Relaxed structures: TiSiN2O

The amount of Sc in TiSiN2O was varied, by putting it in place of one Ti atom in cells of 30 and 20 atoms. In each cell the atoms and the lattice relaxed.

TiSiN2O (P21), relaxed in r2SCAN (VASP):
{"group": "P2_1", "cell": {"a": 5.586, "b": 5.02, "c": 5.657, "beta": 117.56}, "sites": [["N", "2a", 0.1098, 0.6687, 0.1727], ["N", "2a", 0.3561, 0.1474, 0.4135], ["O", "2a", 0.2237, 0.7665, 0.6864], ["Si", "2a", 0.3391, 0.8116, 0.4713], ["Ti", "2a", 0.0146, 0.3097, 0.1808]]}

TiSiN2O (P21), relaxed in LDA (VASP):
{"group": "P2_1", "cell": {"a": 5.557, "b": 4.991, "c": 5.63, "beta": 117.53}, "sites": [["N", "2a", 0.1452, 0.6484, 0.0895], ["N", "2a", 0.3891, 0.1664, 0.3277], ["O", "2a", 0.2797, 0.2681, 0.8141], ["Si", "2a", 0.1616, 0.312, 0.0288], ["Ti", "2a", 0.4854, 0.8091, 0.3209]]}

TiSiN2O (P21), relaxed in PBE+U (SIESTA):
{"group": "P2_1", "cell": {"a": 5.673, "b": 5.068, "c": 5.735, "beta": 118.11}, "sites": [["N", "2a", 0.1087, 0.6697, 0.1727], ["N", "2a", 0.353, 0.1493, 0.4136], ["O", "2a", 0.231, 0.7621, 0.6905], ["Si", "2a", 0.3409, 0.812, 0.4723], ["Ti", "2a", 0.0092, 0.3109, 0.1815]]}

Sc substituting for Ti in TiSiN2O (P21), 16.7% Sc, relaxed in r2SCAN (VASP):
30
Lattice="5.6554 5.049 -0.0603 2.5932 -5.0232 -5.0855 -3.0064 5.0123 -5.0112" pbc="T T T"
O 3.183 1.397 -8.502
N 0.582 0.717 -7.953
Si 0.288 -0.945 -7.691
Si 1.952 1.577 -7.432
N 1.665 -1.815 -7.105
N 1.691 3.273 -7.146
O -0.959 3.691 -6.713
O 4.698 3.894 -6.697
Ti 3.03 -0.924 -6.015
Ti 3.025 4.082 -5.993
Ti 3.06 9.051 -6.014
N 2.506 0.905 -5.929
N 2.435 5.881 -5.892
N 2.849 -1.526 -4.268
Sc 2.116 -3.479 -4.192
Ti 2.229 1.558 -4.151
N 2.835 3.361 -4.219
N 2.848 8.418 -4.179
Ti 2.255 6.621 -4.128
O 0.501 1.451 -3.589
O 6.015 1.265 -3.507
N 3.588 5.772 -3.019
N 3.434 0.777 -2.853
Si 3.274 -0.938 -2.716
Si 3.319 4.09 -2.716
Si -0.639 1.541 -2.415
Si 4.899 1.556 -2.39
N 4.692 3.251 -2.113
O 2.091 3.884 -1.665
N -0.075 0.761 -0.999

Sc substituting for Ti in TiSiN2O (P21), 16.7% Sc, relaxed in LDA (VASP):
30
Lattice="5.6229 5.0164 -0.0558 2.5777 -4.9943 -5.0588 -2.9918 4.9789 -4.982" pbc="T T T"
O 3.179 1.383 -8.453
N 0.567 0.72 -7.928
Si 0.277 -0.938 -7.65
Si 1.939 1.565 -7.395
N 1.651 -1.799 -7.051
N 1.683 3.254 -7.096
O -0.965 3.662 -6.66
O 4.651 3.871 -6.656
Ti 3.003 -0.92 -5.977
Ti 3.038 8.983 -5.964
N 2.481 0.888 -5.894
Ti 3.001 4.046 -5.947
N 2.418 5.827 -5.855
Sc 2.111 -3.456 -4.187
N 2.829 -1.524 -4.246
N 2.823 3.324 -4.191
N 2.835 8.349 -4.151
Ti 2.219 1.542 -4.134
Ti 2.245 6.57 -4.11
O 0.509 1.461 -3.571
O 6.001 1.268 -3.492
N 3.566 5.738 -3.01
N 3.414 0.774 -2.846
Si 3.251 -0.936 -2.696
Si 3.297 4.062 -2.695
Si -0.635 1.537 -2.401
Si 4.879 1.544 -2.377
N 4.668 3.232 -2.082
O 2.064 3.865 -1.648
N -0.081 0.744 -0.99

Sc substituting for Ti in TiSiN2O (P21), 16.7% Sc, relaxed in PBE+U (SIESTA):
30
Lattice="5.738 5.0995 -0.0856 2.6518 -5.0717 -5.1295 -3.0316 5.0663 -5.0383" pbc="T T T"
O 3.232 1.387 -8.591
N 0.592 0.739 -8.028
Si 0.329 -0.948 -7.751
Si 1.992 1.592 -7.501
N 1.735 -1.815 -7.168
N 1.754 3.313 -7.207
O 4.819 3.913 -6.754
O -0.924 3.74 -6.745
Ti 3.125 -0.931 -6.072
Ti 3.119 4.131 -6.059
Ti 3.153 9.164 -6.073
N 2.557 0.913 -5.981
N 2.497 5.944 -5.951
N 2.897 -1.552 -4.308
N 2.887 3.402 -4.264
Sc 2.14 -3.495 -4.217
Ti 2.248 1.584 -4.186
Ti 2.273 6.69 -4.167
N 2.904 8.498 -4.231
O 6.12 1.26 -3.568
O 0.499 1.44 -3.618
N 3.634 5.84 -3.054
N 3.496 0.796 -2.901
Si 3.342 -0.941 -2.749
Si 3.389 4.133 -2.745
Si -0.651 1.561 -2.424
Si 4.988 1.576 -2.441
N 4.794 3.295 -2.153
O 2.158 3.9 -1.665
N -0.088 0.787 -0.977

Sc substituting for Ti in TiSiN2O (P21), 25% Sc, relaxed in r2SCAN (VASP):
20
Lattice="3.0306 0.0162 5.0213 -5.6385 4.9993 0.0763 -5.6944 -5.0625 0.0775" pbc="T T T"
N -5.405 -1.55 0.892
Sc -6.191 -3.487 0.97
Ti -6.038 1.529 1.04
N -5.429 3.331 0.964
O -2.251 1.247 1.643
O -7.754 1.417 1.631
N -4.696 -4.329 2.168
N -4.818 0.731 2.328
Si -4.992 -0.987 2.462
Si -4.939 4.075 2.462
Si -3.295 -3.502 2.689
Si -3.357 1.531 2.773
N -3.587 -1.816 3.064
N -3.569 3.221 3.058
O -6.25 -1.355 3.448
O -0.54 -1.117 3.438
N -2.736 -4.278 4.12
Ti -2.208 -0.931 4.159
Ti -2.187 4 4.163
N -2.787 0.875 4.28

Sc substituting for Ti in TiSiN2O (P21), 25% Sc, relaxed in LDA (VASP):
20
Lattice="3.0172 0.019 5.0015 -5.6023 4.962 0.072 -5.663 -5.0305 0.0706" pbc="T T T"
Sc -6.145 -3.459 0.94
N -5.371 -1.544 0.88
Ti -5.993 1.506 1.025
N -5.394 3.29 0.957
O -2.206 1.243 1.632
O -7.686 1.405 1.628
N -4.676 -4.289 2.132
N -4.781 0.727 2.301
Si -4.963 -0.984 2.449
Si -4.912 4.05 2.443
Si -3.277 -3.48 2.677
Si -3.325 1.523 2.753
N -3.543 3.207 3.047
N -3.563 -1.802 3.064
O -6.227 -1.342 3.43
O -0.548 -1.098 3.425
N -2.735 -4.268 4.104
Ti -2.199 -0.924 4.141
Ti -2.177 3.959 4.154
N -2.766 0.866 4.259

Sc substituting for Ti in TiSiN2O (P21), 25% Sc, relaxed in PBE+U (SIESTA):
20
Lattice="3.0568 0.0142 5.0462 -5.7187 5.0508 0.0935 -5.7722 -5.1111 0.0975" pbc="T T T"
N -5.495 -1.58 0.916
Sc -6.295 -3.511 1.011
N -5.512 3.366 0.982
Ti -6.156 1.551 1.069
O -2.28 1.238 1.653
O -7.896 1.408 1.659
N -4.794 -4.362 2.194
N -4.894 0.749 2.345
Si -5.061 -0.99 2.491
Si -5.009 4.116 2.494
Si -3.367 -3.538 2.722
Si -3.407 1.548 2.79
N -3.636 -1.825 3.092
N -3.607 3.263 3.082
O -6.325 -1.364 3.507
O -0.533 -1.16 3.479
N -2.801 -4.302 4.182
Ti -2.229 -0.944 4.19
Ti -2.21 4.059 4.196
N -2.839 0.88 4.317
